Relaxed structures: PtB

Films of PtB with (10-10) faces were cut to different thicknesses. Each has the bulk's composition, and bare surfaces. The in-plane lattice was held at the bulk's, and all atoms relaxed.

PtB (P-3m1), relaxed in r2SCAN:
{"group": "P-3m1", "cell": {"a": 3.09, "c": 5.62}, "sites": [["B", "2d", "1/3", "2/3", 0.5874], ["Pt", "2d", "1/3", "2/3", 0.2074]]}

PtB (P-3m1), relaxed in PBEsol:
{"group": "P-3m1", "cell": {"a": 3.068, "c": 5.595}, "sites": [["B", "2d", "1/3", "2/3", 0.5866], ["Pt", "2d", "1/3", "2/3", 0.2054]]}

PtB (P-3m1), relaxed in r2SCAN+SOC:
{"group": "P-3m1", "cell": {"a": 3.09, "c": 5.604}, "sites": [["B", "2d", "1/3", "2/3", 0.5873], ["Pt", "2d", "1/3", "2/3", 0.2067]]}

The (10-10) surface of PtB (P-3m1), 8.0 Å film, relaxed in r2SCAN:
12
Lattice="3.0897 0 0 0 5.6198 0 0 0 19.1999" pbc="T T F"
B 1.545 2.448 6.611
Pt 1.545 4.531 6.621
Pt 0 1.209 7.182
B 0 3.339 7.299
B 0 2.28 9.078
Pt 0 4.417 9.202
Pt 1.545 1.202 9.998
B 1.545 3.34 10.122
B 1.545 2.281 11.901
Pt 1.545 4.41 12.018
Pt 0 1.089 12.579
B 0 3.172 12.589

The (10-10) surface of PtB (P-3m1), 8.0 Å film, relaxed in PBEsol:
12
Lattice="3.0685 0 0 0 5.5951 0 0 0 19.1999" pbc="T T F"
B 1.534 2.398 6.649
Pt 1.534 4.485 6.659
Pt 0 1.158 7.283
B 0 3.272 7.313
B 0 2.302 9.13
Pt 0 4.428 9.178
Pt 1.534 1.167 10.022
B 1.534 3.293 10.07
B 1.534 2.323 11.887
Pt 1.534 4.438 11.916
Pt 0 1.111 12.541
B 0 3.197 12.55

The (10-10) surface of PtB (P-3m1), 8.0 Å film, relaxed in r2SCAN+SOC:
12
Lattice="3.0897 0 0 0 5.6043 0 0 0 19.1999" pbc="T T F"
B 1.545 2.438 6.62
Pt 1.545 4.523 6.623
Pt 0 1.202 7.211
B 0 3.324 7.282
B 0 2.28 9.108
Pt 0 4.416 9.181
Pt 1.545 1.188 10.019
B 1.545 3.324 10.092
B 1.545 2.28 11.918
Pt 1.545 4.402 11.989
Pt 0 1.082 12.577
B 0 3.166 12.58

The (10-10) surface of PtB (P-3m1), 10.6 Å film, relaxed in r2SCAN:
16
Lattice="3.0897 0 0 0 5.6198 0 0 0 21.857" pbc="T T F"
B 1.545 2.427 6.625
Pt 1.545 4.514 6.636
Pt 0 1.183 7.234
B 0 3.299 7.284
B 0 2.291 9.108
Pt 0 4.423 9.159
Pt 1.545 1.161 10.013
B 1.545 3.296 10.053
B 1.545 2.324 11.804
Pt 1.545 4.458 11.844
Pt 0 1.196 12.698
B 0 3.328 12.749
B 0 2.32 14.573
Pt 0 4.437 14.623
Pt 1.545 1.106 15.221
B 1.545 3.193 15.232

The (10-10) surface of PtB (P-3m1), 10.6 Å film, relaxed in PBEsol:
16
Lattice="3.0685 0 0 0 5.5951 0 0 0 21.857" pbc="T T F"
B 1.534 2.407 6.654
Pt 1.534 4.497 6.671
Pt 0 1.16 7.285
B 0 3.273 7.318
B 0 2.295 9.13
Pt 0 4.424 9.17
Pt 1.534 1.146 10.023
B 1.534 3.278 10.056
B 1.534 2.317 11.801
Pt 1.534 4.449 11.834
Pt 0 1.171 12.687
B 0 3.3 12.727
B 0 2.322 14.539
Pt 0 4.435 14.572
Pt 1.534 1.098 15.186
B 1.534 3.188 15.203

The (10-10) surface of PtB (P-3m1), 10.6 Å film, relaxed in r2SCAN+SOC:
16
Lattice="3.0897 0 0 0 5.6043 0 0 0 21.857" pbc="T T F"
B 1.545 2.427 6.632
Pt 1.545 4.512 6.646
Pt 0 1.182 7.244
B 0 3.295 7.286
B 0 2.291 9.117
Pt 0 4.421 9.16
Pt 1.545 1.154 10.016
B 1.545 3.286 10.05
B 1.545 2.319 11.807
Pt 1.545 4.45 11.841
Pt 0 1.183 12.697
B 0 3.313 12.74
B 0 2.31 14.571
Pt 0 4.422 14.613
Pt 1.545 1.093 15.211
B 1.545 3.178 15.225

The (10-10) surface of PtB (P-3m1), 13.3 Å film, relaxed in r2SCAN:
20
Lattice="3.0897 0 0 0 5.6198 0 0 0 24.5141" pbc="T T F"
B 1.545 2.427 6.619
Pt 1.545 4.515 6.632
Pt 0 1.183 7.23
B 0 3.299 7.273
B 0 2.289 9.105
Pt 0 4.422 9.149
Pt 1.545 1.152 10.005
B 1.545 3.282 10.031
B 1.545 2.308 11.799
Pt 1.545 4.447 11.808
Pt 0 1.173 12.706
B 0 3.312 12.715
B 0 2.338 14.484
Pt 0 4.468 14.509
Pt 1.545 1.198 15.365
B 1.545 3.331 15.409
B 1.545 2.321 17.241
Pt 1.545 4.437 17.284
Pt 0 1.105 17.882
B 0 3.193 17.895

The (10-10) surface of PtB (P-3m1), 13.3 Å film, relaxed in PBEsol:
20
Lattice="3.0685 0 0 0 5.5951 0 0 0 24.5141" pbc="T T F"
B 1.534 2.407 6.653
Pt 1.534 4.497 6.674
Pt 0 1.16 7.285
B 0 3.272 7.314
B 0 2.289 9.134
Pt 0 4.42 9.168
Pt 1.534 1.137 10.025
B 1.534 3.264 10.044
B 1.534 2.302 11.805
Pt 1.534 4.439 11.807
Pt 0 1.156 12.707
B 0 3.293 12.71
B 0 2.331 14.47
Pt 0 4.458 14.489
Pt 1.534 1.175 15.346
B 1.534 3.306 15.38
B 1.534 2.324 17.2
Pt 1.534 4.435 17.229
Pt 0 1.098 17.84
B 0 3.189 17.861

The (10-10) surface of PtB (P-3m1), 13.3 Å film, relaxed in r2SCAN+SOC:
20
Lattice="3.0897 0 0 0 5.6043 0 0 0 24.5141" pbc="T T F"
B 1.545 2.427 6.625
Pt 1.545 4.513 6.641
Pt 0 1.183 7.239
B 0 3.294 7.273
B 0 2.289 9.114
Pt 0 4.42 9.151
Pt 1.545 1.147 10.01
B 1.545 3.273 10.03
B 1.545 2.304 11.801
Pt 1.545 4.439 11.808
Pt 0 1.165 12.706
B 0 3.3 12.713
B 0 2.331 14.484
Pt 0 4.458 14.504
Pt 1.545 1.185 15.364
B 1.545 3.315 15.4
B 1.545 2.31 17.241
Pt 1.545 4.422 17.275
Pt 0 1.091 17.873
B 0 3.177 17.889

The (10-10) surface of PtB (P-3m1), 15.9 Å film, relaxed in r2SCAN:
24
Lattice="3.0897 0 0 0 5.6198 0 0 0 27.1712" pbc="T T F"
B 1.545 2.424 6.602
Pt 1.545 4.513 6.616
Pt 0 1.181 7.216
B 0 3.297 7.258
B 0 2.283 9.095
Pt 0 4.416 9.135
Pt 1.545 1.145 9.992
B 1.545 3.274 10.016
B 1.545 2.297 11.788
Pt 1.545 4.439 11.793
Pt 0 1.161 12.699
B 0 3.296 12.694
B 0 2.324 14.477
Pt 0 4.458 14.472
Pt 1.545 1.18 15.378
B 1.545 3.322 15.383
B 1.545 2.346 17.155
Pt 1.545 4.475 17.18
Pt 0 1.204 18.036
B 0 3.337 18.076
B 0 2.323 19.914
Pt 0 4.439 19.955
Pt 1.545 1.107 20.555
B 1.545 3.196 20.569

The (10-10) surface of PtB (P-3m1), 15.9 Å film, relaxed in PBEsol:
24
Lattice="3.0685 0 0 0 5.5951 0 0 0 27.1712" pbc="T T F"
B 1.534 2.405 6.647
Pt 1.534 4.495 6.669
Pt 0 1.159 7.281
B 0 3.271 7.312
B 0 2.285 9.132
Pt 0 4.416 9.166
Pt 1.534 1.132 10.02
B 1.534 3.258 10.042
B 1.534 2.294 11.803
Pt 1.534 4.434 11.806
Pt 0 1.145 12.706
B 0 3.277 12.699
B 0 2.318 14.472
Pt 0 4.45 14.465
Pt 1.534 1.161 15.365
B 1.534 3.301 15.368
B 1.534 2.337 17.13
Pt 1.534 4.463 17.151
Pt 0 1.179 18.005
B 0 3.31 18.039
B 0 2.324 19.86
Pt 0 4.436 19.89
Pt 1.534 1.1 20.502
B 1.534 3.19 20.524

The (10-10) surface of PtB (P-3m1), 15.9 Å film, relaxed in r2SCAN+SOC:
24
Lattice="3.0897 0 0 0 5.6043 0 0 0 27.1712" pbc="T T F"
B 1.545 2.425 6.611
Pt 1.545 4.511 6.628
Pt 0 1.18 7.225
B 0 3.292 7.26
B 0 2.283 9.103
Pt 0 4.414 9.138
Pt 1.545 1.14 9.996
B 1.545 3.266 10.017
B 1.545 2.294 11.79
Pt 1.545 4.433 11.795
Pt 0 1.155 12.699
B 0 3.286 12.694
B 0 2.318 14.477
Pt 0 4.449 14.472
Pt 1.545 1.172 15.376
B 1.545 3.31 15.381
B 1.545 2.338 17.154
Pt 1.545 4.464 17.175
Pt 0 1.19 18.033
B 0 3.321 18.068
B 0 2.313 19.911
Pt 0 4.424 19.946
Pt 1.545 1.093 20.543
B 1.545 3.18 20.561
